Relaxed structures: In4AlP4Sb

Films of In4AlP4Sb with (010) faces were cut to different thicknesses. Each has the bulk's composition, and bare surfaces. Indices refer to the conventional cell of the ordered crystal (Cm). The in-plane lattice was held at the bulk's, and all atoms relaxed.

The (010) surface of In4AlP4Sb (Cm), 4.2 Å film, relaxed in PBE (VASP):
20
Lattice="21.2655 -0.0024 0 -0.0322 5.9912 0 0 0 15.1117" pbc="T T F"
Sb 8.333 1.773 5.846
P 12.828 1.766 6.187
P 17.034 1.555 6.436
P 0.016 1.738 6.414
P 4.269 1.787 6.416
In 10.683 2.818 7.07
Al 6.233 2.804 7.181
In 14.936 2.757 7.215
In 19.118 2.656 7.427
In 2.124 2.802 7.362
In 8.469 5.653 7.685
In 12.741 5.796 7.75
In 4.287 5.754 7.896
Al 16.85 5.798 7.931
In 0.034 5.815 8.042
P 6.385 4.552 8.676
P 10.633 4.732 8.698
P 14.886 4.781 8.696
P 2.179 4.763 8.925
Sb 18.95 4.768 9.266

The (010) surface of In4AlP4Sb (Cm), 6.3 Å film, relaxed in PBE (VASP):
30
Lattice="21.2655 -0.0024 0 -0.0322 5.9912 0 0 0 17.2233" pbc="T T F"
Sb 8.328 1.49 6.02
P 0.1 1.457 6.24
P 12.803 1.548 6.294
P 4.32 1.576 6.349
P 16.929 1.329 6.433
In 19.138 2.559 6.802
In 10.685 2.854 6.832
In 2.154 2.825 6.852
In 14.912 2.831 6.886
Al 6.204 2.799 6.981
In 8.452 0.136 8.612
In 4.322 0.242 8.612
In 0.151 0.322 8.612
In 12.791 0.298 8.612
Al 16.825 0.317 8.612
P 6.307 4.526 8.612
P 2.165 4.723 8.612
P 10.645 4.733 8.612
Sb 19.008 4.749 8.612
P 14.912 4.784 8.612
Al 6.204 2.799 10.243
In 14.912 2.831 10.337
In 19.138 2.559 10.422
In 2.154 2.825 10.371
In 10.685 2.854 10.392
P 16.929 1.329 10.791
P 12.803 1.548 10.929
P 4.32 1.576 10.875
P 0.1 1.457 10.983
Sb 8.328 1.49 11.203

The (010) surface of In4AlP4Sb (Cm), 8.4 Å film, relaxed in PBE (VASP):
40
Lattice="21.2655 -0.0024 0 -0.0322 5.9912 0 0 0 19.335" pbc="T T F"
Sb 8.294 1.542 5.928
P 12.838 1.553 6.219
P 0.109 1.457 6.275
P 16.941 1.3 6.446
P 4.297 1.588 6.386
In 19.14 2.501 6.921
In 10.694 2.751 6.889
In 2.137 2.789 7.04
In 14.936 2.772 6.99
Al 6.192 2.739 7.112
In 8.425 5.961 8.334
In 12.801 0.179 8.404
In 0.127 0.223 8.549
In 4.31 0.157 8.532
Al 16.838 0.209 8.546
P 10.666 4.659 8.587
P 14.92 4.713 8.648
P 6.291 4.474 8.708
P 2.158 4.675 8.748
Sb 19 4.662 8.682
P 16.94 1.478 10.626
P 12.807 1.678 10.586
P 0.049 1.665 10.748
P 4.304 1.718 10.687
Sb 8.384 1.668 10.653
Al 6.19 3.205 10.789
In 10.744 3.218 10.786
In 14.927 3.151 10.803
In 2.153 3.175 10.931
In 19.074 2.964 11.001
Al 16.809 5.733 12.223
In 4.287 5.769 12.345
In 12.753 5.783 12.295
In 8.491 5.498 12.414
In 0.045 5.748 12.446
P 6.292 4.296 12.889
P 14.914 4.583 12.949
P 2.189 4.55 13.116
P 10.726 4.452 13.06
Sb 18.911 4.537 13.407
